Relaxed structures: TiWCo5RuAl4

In TiWCo5RuAl4, every Ru atom was replaced by Ni, Cu, Rh or Ir. Each began in the structure of TiWCo5RuAl4, and the atoms and the lattice relaxed within its symmetry.

TiWCo5RuAl4 (Pmmm), spin-polarized, relaxed in PBEsol (VASP):
{"group": "Pmmm", "cell": {"a": 2.926, "b": 4.135, "c": 12.203}, "sites": [["Al", "2q", 0, 0, 0.1765], ["Al", "2r", 0, 0.5, 0.3359], ["Co", "1h", 0.5, 0.5, 0.5], ["Co", "2s", 0.5, 0, 0.3389], ["Co", "2t", 0.5, 0.5, 0.1679], ["Ru", "1b", 0.5, 0, 0], ["Ti", "1c", 0, 0, 0.5], ["W", "1e", 0, 0.5, 0]]}
